Relaxed structures: Ba2TaRuO6

In Ba2TaRuO6, one O atom in 18 (next to 2 Ru) was replaced by F or Cl. All runs used one cell of 30 atoms, in which the atoms and the lattice relaxed.

Ba2TaRuO6 (Cmmm), spin-polarized, relaxed in r2SCAN:
{"group": "Cmmm", "cell": {"a": 8.141, "b": 8.142, "c": 4.044}, "sites": [["Ba", "4e", 0.25, 0.25, 0], ["O", "2a", 0, 0, 0], ["O", "2b", 0, 0.5, 0], ["O", "4h", 0.2424, 0.5, 0.5], ["O", "4j", 0, 0.2577, 0.5], ["Ru", "2d", 0, 0, 0.5], ["Ta", "2c", 0, 0.5, 0.5]]}

Ba2TaRuO6 (started in Cmmm), spin-polarized, relaxed in PBEsol (doubtful):
{"group": "P4/mmm", "cell": {"a": 5.709, "c": 4.007}, "sites": [["Ba", "2f", 0, 0.5, 0], ["O", "1a", 0, 0, 0], ["O", "1c", 0.5, 0.5, 0], ["O", "4k", 0.2557, 0.2557, 0.5], ["Ru", "1b", 0, 0, 0.5], ["Ta", "1d", 0.5, 0.5, 0.5]]}

Ba2TaRuO6 (Cmmm), spin-polarized, relaxed in HSE06:
{"group": "Cmmm", "cell": {"a": 8.122, "b": 8.124, "c": 4.025}, "sites": [["Ba", "4e", 0.25, 0.25, 0], ["O", "2a", 0, 0, 0], ["O", "2b", 0, 0.5, 0], ["O", "4h", 0.2421, 0.5, 0.5], ["O", "4j", 0, 0.258, 0.5], ["Ru", "2d", 0, 0, 0.5], ["Ta", "2c", 0, 0.5, 0.5]]}

Ba2TaRuO6 (Cmmm), spin-polarized, relaxed in HSEsol:
{"group": "Cmmm", "cell": {"a": 8.045, "b": 8.048, "c": 3.995}, "sites": [["Ba", "4e", 0.25, 0.25, 0], ["O", "2a", 0, 0, 0], ["O", "2b", 0, 0.5, 0], ["O", "4h", 0.2431, 0.5, 0.5], ["O", "4j", 0, 0.257, 0.5], ["Ru", "2d", 0, 0, 0.5], ["Ta", "2c", 0, 0.5, 0.5]]}

F substituting for O (next to 2 Ru) in Ba2TaRuO6 (Cmmm), 1 in 18, spin-polarized, relaxed in r2SCAN:
{"group": "C2/m", "cell": {"a": 11.527, "b": 8.144, "c": 9.107, "beta": 108.37}, "sites": [["Ba", "4f", 0.25, 0.25, 0.5], ["Ba", "8j", 0.0841, 0.2527, 0.8316], ["F", "2a", 0, 0, 0], ["O", "2b", 0, 0.5, 0], ["O", "4h", 0, 0.2429, 0.5], ["O", "4i", 0.0823, 0, 0.3407], ["O", "4i", 0.0859, 0.5, 0.3287], ["O", "4i", 0.1599, 0.5, 0.6629], ["O", "4i", 0.1657, 0, 0.6678], ["O", "4i", 0.2456, 0.5, 0.0035], ["O", "8j", 0.1682, 0.2582, 0.1683], ["Ru", "2d", 0, 0.5, 0.5], ["Ru", "4i", 0.1755, 0, 0.176], ["Ta", "2c", 0, 0, 0.5], ["Ta", "4i", 0.1672, 0.5, 0.1661]]}

F substituting for O (next to 2 Ru) in Ba2TaRuO6 (Cmmm), 1 in 18, spin-polarized, relaxed in PBEsol (doubtful: it relaxed to a cell whose proportions differ from the given one's by over 8%):
{"group": "C2/m", "cell": {"a": 11.446, "b": 8.067, "c": 9.028, "beta": 108.14}, "sites": [["Ba", "4f", 0.25, 0.25, 0.5], ["Ba", "8j", 0.0841, 0.2536, 0.831], ["F", "2a", 0, 0, 0], ["O", "2b", 0, 0.5, 0], ["O", "4h", 0, 0.2447, 0.5], ["O", "4i", 0.0842, 0, 0.34], ["O", "4i", 0.087, 0.5, 0.3311], ["O", "4i", 0.1588, 0.5, 0.6694], ["O", "4i", 0.1652, 0, 0.6685], ["O", "4i", 0.2468, 0.5, 0.002], ["O", "8j", 0.1684, 0.2557, 0.1685], ["Ru", "2d", 0, 0.5, 0.5], ["Ru", "4i", 0.1753, 0, 0.176], ["Ta", "2c", 0, 0, 0.5], ["Ta", "4i", 0.1674, 0.5, 0.1662]]}

F substituting for O (next to 2 Ru) in Ba2TaRuO6 (Cmmm), 1 in 18, spin-polarized, relaxed in HSE06:
{"group": "C2/m", "cell": {"a": 11.506, "b": 8.13, "c": 9.091, "beta": 108.4}, "sites": [["Ba", "4f", 0.25, 0.25, 0.5], ["Ba", "8j", 0.0845, 0.2521, 0.8327], ["F", "2a", 0, 0, 0], ["O", "2b", 0, 0.5, 0], ["O", "4h", 0, 0.2438, 0.5], ["O", "4i", 0.082, 0, 0.342], ["O", "4i", 0.0849, 0.5, 0.3292], ["O", "4i", 0.1568, 0.5, 0.6584], ["O", "4i", 0.1656, 0, 0.6674], ["O", "4i", 0.2444, 0.5, 0.0038], ["O", "8j", 0.1686, 0.2595, 0.1694], ["Ru", "2d", 0, 0.5, 0.5], ["Ru", "4i", 0.1758, 0, 0.1766], ["Ta", "2c", 0, 0, 0.5], ["Ta", "4i", 0.1672, 0.5, 0.166]]}

F substituting for O (next to 2 Ru) in Ba2TaRuO6 (Cmmm), 1 in 18, spin-polarized, relaxed in HSEsol:
{"group": "C2/m", "cell": {"a": 11.401, "b": 8.053, "c": 9.006, "beta": 108.36}, "sites": [["Ba", "4f", 0.25, 0.25, 0.5], ["Ba", "8j", 0.0845, 0.2522, 0.8326], ["F", "2a", 0, 0, 0], ["O", "2b", 0, 0.5, 0], ["O", "4h", 0, 0.2445, 0.5], ["O", "4i", 0.0822, 0, 0.3409], ["O", "4i", 0.0847, 0.5, 0.3295], ["O", "4i", 0.1579, 0.5, 0.6591], ["O", "4i", 0.1657, 0, 0.6673], ["O", "4i", 0.245, 0.5, 0.0031], ["O", "8j", 0.1685, 0.2583, 0.1691], ["Ru", "2d", 0, 0.5, 0.5], ["Ru", "4i", 0.1754, 0, 0.1761], ["Ta", "2c", 0, 0, 0.5], ["Ta", "4i", 0.1672, 0.5, 0.166]]}

Cl substituting for O (next to 2 Ru) in Ba2TaRuO6 (Cmmm), 1 in 18, spin-polarized, relaxed in r2SCAN:
{"group": "C2/m", "cell": {"a": 11.646, "b": 8.175, "c": 9.175, "beta": 107.52}, "sites": [["Ba", "4f", 0.25, 0.25, 0.5], ["Ba", "8j", 0.0854, 0.2616, 0.8237], ["Cl", "2a", 0, 0, 0], ["O", "2b", 0, 0.5, 0], ["O", "4h", 0, 0.243, 0.5], ["O", "4i", 0.0849, 0.5, 0.3268], ["O", "4i", 0.0886, 0, 0.349], ["O", "4i", 0.1577, 0.5, 0.6521], ["O", "4i", 0.1628, 0, 0.6715], ["O", "4i", 0.2386, 0.5, 0.9964], ["O", "8j", 0.1747, 0.2597, 0.1751], ["Ru", "2d", 0, 0.5, 0.5], ["Ru", "4i", 0.1837, 0, 0.1858], ["Ta", "2c", 0, 0, 0.5], ["Ta", "4i", 0.1684, 0.5, 0.1651]]}

Cl substituting for O (next to 2 Ru) in Ba2TaRuO6 (Cmmm), 1 in 18, spin-polarized, relaxed in PBEsol (doubtful: it relaxed to a cell whose proportions differ from the given one's by over 8%):
{"group": "C2/m", "cell": {"a": 11.556, "b": 8.095, "c": 9.094, "beta": 107.31}, "sites": [["Ba", "4f", 0.25, 0.25, 0.5], ["Ba", "8j", 0.0855, 0.2622, 0.8226], ["Cl", "2a", 0, 0, 0], ["O", "2b", 0, 0.5, 0], ["O", "4h", 0, 0.2446, 0.5], ["O", "4i", 0.0838, 0.5, 0.3269], ["O", "4i", 0.0891, 0, 0.3469], ["O", "4i", 0.1611, 0.5, 0.6496], ["O", "4i", 0.1631, 0, 0.6716], ["O", "4i", 0.2393, 0.5, 0.9944], ["O", "8j", 0.1746, 0.2572, 0.1746], ["Ru", "2d", 0, 0.5, 0.5], ["Ru", "4i", 0.1832, 0, 0.1847], ["Ta", "2c", 0, 0, 0.5], ["Ta", "4i", 0.1682, 0.5, 0.1649]]}

Cl substituting for O (next to 2 Ru) in Ba2TaRuO6 (Cmmm), 1 in 18, spin-polarized, relaxed in HSE06:
{"group": "C2/m", "cell": {"a": 11.62, "b": 8.158, "c": 9.158, "beta": 107.54}, "sites": [["Ba", "4f", 0.25, 0.25, 0.5], ["Ba", "8j", 0.086, 0.2612, 0.8247], ["Cl", "2a", 0, 0, 0], ["O", "2b", 0, 0.5, 0], ["O", "4h", 0, 0.2439, 0.5], ["O", "4i", 0.0841, 0.5, 0.3275], ["O", "4i", 0.0887, 0, 0.3504], ["O", "4i", 0.1544, 0.5, 0.6499], ["O", "4i", 0.1625, 0, 0.6713], ["O", "4i", 0.2378, 0.5, 0.997], ["O", "8j", 0.1751, 0.2609, 0.1762], ["Ru", "2d", 0, 0.5, 0.5], ["Ru", "4i", 0.1841, 0, 0.1865], ["Ta", "2c", 0, 0, 0.5], ["Ta", "4i", 0.1684, 0.5, 0.1649]]}

Cl substituting for O (next to 2 Ru) in Ba2TaRuO6 (Cmmm), 1 in 18, spin-polarized, relaxed in HSEsol:
{"group": "C2/m", "cell": {"a": 11.513, "b": 8.079, "c": 9.072, "beta": 107.49}, "sites": [["Ba", "4f", 0.25, 0.25, 0.5], ["Ba", "8j", 0.0861, 0.2612, 0.8247], ["Cl", "2a", 0, 0, 0], ["O", "2b", 0, 0.5, 0], ["O", "4h", 0, 0.2446, 0.5], ["O", "4i", 0.084, 0.5, 0.328], ["O", "4i", 0.089, 0, 0.3493], ["O", "4i", 0.1551, 0.5, 0.6507], ["O", "4i", 0.1628, 0, 0.6712], ["O", "4i", 0.2385, 0.5, 0.9964], ["O", "8j", 0.1748, 0.2596, 0.1759], ["Ru", "2d", 0, 0.5, 0.5], ["Ru", "4i", 0.1838, 0, 0.1861], ["Ta", "2c", 0, 0, 0.5], ["Ta", "4i", 0.1683, 0.5, 0.165]]}
